Relaxed structures: MnRhCoZn

One point defect at a time was put into MnRhCoZn: Co-on-Mn antisite; Co-on-Zn antisite. The perfect cell has 32 atoms. Its lattice was held, and the atoms relaxed.

MnRhCoZn (F-43m), spin-polarized, relaxed in r2SCAN:
{"group": "F-43m", "cell": {"a": 5.924}, "sites": [["Co", "4d", 0.25, 0.25, 0.75], ["Mn", "4a", 0, 0, 0], ["Rh", "4c", 0.25, 0.25, 0.25], ["Zn", "4b", 0, 0, 0.5]]}

MnRhCoZn (F-43m), spin-polarized, relaxed in r2SCAN+rVV10:
{"group": "F-43m", "cell": {"a": 5.893}, "sites": [["Co", "4d", 0.25, 0.25, 0.75], ["Mn", "4a", 0, 0, 0], ["Rh", "4c", 0.25, 0.25, 0.25], ["Zn", "4b", 0, 0, 0.5]]}

A neutral Co-on-Mn antisite in MnRhCoZn (F-43m), 32-atom cell, spin-polarized, relaxed in r2SCAN:
{"group": "F-43m", "cell": {"a": 11.847}, "sites": [["Co", "4a", 0, 0, 0], ["Co", "16e", 0.1206, 0.1206, 0.1206], ["Co", "16e", 0.1253, 0.1253, 0.6253], ["Mn", "4b", 0, 0, 0.5], ["Mn", "24g", 0.0019, 0.25, 0.75], ["Rh", "16e", 0.1217, 0.1217, 0.8783], ["Rh", "16e", 0.1261, 0.1261, 0.3739], ["Zn", "4c", 0.25, 0.25, 0.25], ["Zn", "4d", 0.25, 0.25, 0.75], ["Zn", "24f", 0, 0, 0.2535]]}

A neutral Co-on-Mn antisite in MnRhCoZn (F-43m), 32-atom cell, spin-polarized, relaxed in PBEsol:
{"group": "F-43m", "cell": {"a": 11.564}, "sites": [["Co", "4a", 0, 0, 0], ["Co", "16e", 0.1235, 0.1235, 0.1235], ["Co", "16e", 0.1253, 0.1253, 0.6253], ["Mn", "4b", 0, 0, 0.5], ["Mn", "24g", 0.0002, 0.25, 0.25], ["Rh", "16e", 0.125, 0.125, 0.375], ["Rh", "16e", 0.1253, 0.1253, 0.8747], ["Zn", "4c", 0.25, 0.25, 0.25], ["Zn", "4d", 0.25, 0.25, 0.75], ["Zn", "24f", 0, 0, 0.2505]]}

A neutral Co-on-Mn antisite in MnRhCoZn (F-43m), 32-atom cell, spin-polarized, relaxed in r2SCAN+rVV10:
{"group": "F-43m", "cell": {"a": 11.785}, "sites": [["Co", "4a", 0, 0, 0], ["Co", "16e", 0.1209, 0.1209, 0.1209], ["Co", "16e", 0.1253, 0.1253, 0.6253], ["Mn", "4b", 0, 0, 0.5], ["Mn", "24g", 0.0018, 0.25, 0.75], ["Rh", "16e", 0.122, 0.122, 0.878], ["Rh", "16e", 0.126, 0.126, 0.374], ["Zn", "4c", 0.25, 0.25, 0.25], ["Zn", "4d", 0.25, 0.25, 0.75], ["Zn", "24f", 0, 0, 0.2533]]}

A neutral Co-on-Zn antisite in MnRhCoZn (F-43m), 32-atom cell, spin-polarized, relaxed in r2SCAN:
{"group": "F-43m", "cell": {"a": 11.847}, "sites": [["Co", "4d", 0.25, 0.25, 0.75], ["Co", "16e", 0.1246, 0.1246, 0.1246], ["Co", "16e", 0.1291, 0.1291, 0.6291], ["Mn", "4a", 0, 0, 0], ["Mn", "4b", 0, 0, 0.5], ["Mn", "24g", 0.002, 0.25, 0.25], ["Rh", "16e", 0.1245, 0.1245, 0.3755], ["Rh", "16e", 0.1269, 0.1269, 0.8731], ["Zn", "4c", 0.25, 0.25, 0.25], ["Zn", "24f", 0, 0, 0.2492]]}

A neutral Co-on-Zn antisite in MnRhCoZn (F-43m), 32-atom cell, spin-polarized, relaxed in PBEsol:
{"group": "F-43m", "cell": {"a": 11.564}, "sites": [["Co", "4d", 0.25, 0.25, 0.75], ["Co", "16e", 0.1242, 0.1242, 0.1242], ["Co", "16e", 0.1314, 0.1314, 0.6314], ["Mn", "4a", 0, 0, 0], ["Mn", "4b", 0, 0, 0.5], ["Mn", "24g", 0.0015, 0.25, 0.25], ["Rh", "16e", 0.1251, 0.1251, 0.8749], ["Rh", "16e", 0.1252, 0.1252, 0.3748], ["Zn", "4c", 0.25, 0.25, 0.25], ["Zn", "24f", 0, 0, 0.2512]]}

A neutral Co-on-Zn antisite in MnRhCoZn (F-43m), 32-atom cell, spin-polarized, relaxed in r2SCAN+rVV10:
{"group": "F-43m", "cell": {"a": 11.785}, "sites": [["Co", "4d", 0.25, 0.25, 0.75], ["Co", "16e", 0.1246, 0.1246, 0.1246], ["Co", "16e", 0.1291, 0.1291, 0.6291], ["Mn", "4a", 0, 0, 0], ["Mn", "4b", 0, 0, 0.5], ["Mn", "24g", 0.002, 0.25, 0.25], ["Rh", "16e", 0.1246, 0.1246, 0.3754], ["Rh", "16e", 0.1268, 0.1268, 0.8732], ["Zn", "4c", 0.25, 0.25, 0.25], ["Zn", "24f", 0, 0, 0.2494]]}
